Relaxed structures: YSc2AlN4

In YSc2AlN4, one Sc atom in 8 (site 2 of 2) was replaced by Sr or Hf. All runs used one cell of 32 atoms, in which the atoms and the lattice relaxed.

Sr substituting for Sc (site 2 of 2) in YSc2AlN4 (P2/m), 1 in 8, relaxed in PBE (VASP) (doubtful: the cells may differ in a second way, such as a distortion that only some of them made, so their differences needn't come from the stated change):
{"group": "C2/m", "cell": {"a": 11.36, "b": 6.425, "c": 11.448, "beta": 111.14}, "sites": [["Al", "4i", 0.2422, 0, 0.7651], ["Al", "4i", 0.2452, 0, 0.2624], ["N", "4i", 0.1211, 0.5, 0.3916], ["N", "4i", 0.1239, 0.5, 0.8898], ["N", "4i", 0.1318, 0, 0.879], ["N", "4i", 0.1384, 0, 0.3702], ["N", "8j", 0.1324, 0.2501, 0.1262], ["N", "8j", 0.1471, 0.2594, 0.6452], ["Sc", "2a", 0, 0, 0], ["Sc", "2b", 0, 0.5, 0], ["Sc", "2d", 0, 0.5, 0.5], ["Sc", "4e", 0.25, 0.25, 0], ["Sc", "4f", 0.25, 0.25, 0.5], ["Sr", "2c", 0, 0, 0.5], ["Y", "8j", 0.0009, 0.2548, 0.248]]}

Hf substituting for Sc (site 2 of 2) in YSc2AlN4 (P2/m), 1 in 8, relaxed in PBE (VASP) (doubtful: the cells may differ in a second way, such as a distortion that only some of them made, so their differences needn't come from the stated change):
{"group": "C2/m", "cell": {"a": 11.198, "b": 6.383, "c": 11.321, "beta": 111.1}, "sites": [["Al", "4i", 0.2376, 0.5, 0.2636], ["Al", "4i", 0.2378, 0, 0.26], ["Hf", "2a", 0, 0, 0], ["N", "4i", 0.1234, 0, 0.8908], ["N", "4i", 0.1258, 0.5, 0.8887], ["N", "4i", 0.1299, 0, 0.3785], ["N", "4i", 0.13, 0.5, 0.3778], ["N", "8j", 0.1341, 0.2447, 0.1335], ["N", "8j", 0.1383, 0.2493, 0.6293], ["Sc", "2b", 0, 0.5, 0], ["Sc", "2c", 0, 0, 0.5], ["Sc", "2d", 0, 0.5, 0.5], ["Sc", "4e", 0.25, 0.25, 0], ["Sc", "4f", 0.25, 0.25, 0.5], ["Y", "8j", 0.0081, 0.2506, 0.751]]}
